Crystal record: Ag2TaNbO6 (Cm)

Ag2TaNbO6 was derived from Li2TaNbO6 (Cm; itself made from KNbO3 by substitution) by replacing Li by Ag.

The geometry is from PBE (VASP, 520 eV cutoff) under symmetry constraints. Single-point runs followed with the hybrid HSE06@PBE (GPAW), SCAN (VASP) and LDA (Quantum ESPRESSO).

Computing times, on virtual CPUs of a shared server
Method | k-points | One run
PBE (VASP) | 6×6×3 | not given
LDA (Quantum ESPRESSO) | 6×6×3 | 6 min on 1 CPU
SCAN (VASP) | 6×6×3 | not given
HSE06@PBE (GPAW) | 3×3×2 | not given
One run is the wall time to compute the 10-atom cell from scratch, at fixed geometry with those k-points, plus any analysis of its bands, orbitals and charges, which differs between methods.

A machine-learned potential finds that this structure, once disturbed, distorts and gains at least 23 meV per atom. The HSE06@PBE k-mesh misses a band edge, which was reached by a step of 0.17 eV along the PBE bands.

data_Ag2TaNbO6
_symmetry_space_group_name_H-M 'Cm'
_symmetry_Int_Tables_number 8
_cell_length_a 5.675
_cell_length_b 5.666
_cell_length_c 7.975
_cell_angle_alpha 90
_cell_angle_beta 90.08
_cell_angle_gamma 90
loop_
_atom_site_label
_atom_site_fract_x
_atom_site_fract_y
_atom_site_fract_z
Ag1 0.9906 0 0.5062
Ag2 0.993 0 0.0061
O1 0.2211 0.2488 0.764
O2 0.4674 0 0.5135
O3 0.22 0.2492 0.2645
O4 0.4671 0 0.0125
Nb1 0.5033 0 0.7554
Ta1 0.4834 0 0.2559

Ta has 6 O at 1.94 to 2.06 Å; Nb has 6 O at 1.89 to 2.13 Å.

The machine-learned potential MACE-MPA-0 relaxes the crystal into a higher symmetry, or very nearly so.

Property | Method and value
Band gap (eV) | PBE gives 1.74, HSE06@PBE gives 3.36, SCAN gives 2.18, LDA gives 1.50
Formation energy (eV/atom) | PBE gives −1.926
Volume per atom (Å³) | PBE gives 12.82
Harmonic-mean electron mass (m_e) | PBE gives 0.373

In PBE the gap is indirect; the valence edge is mainly O p; the conduction edge is mainly Ag s and O s.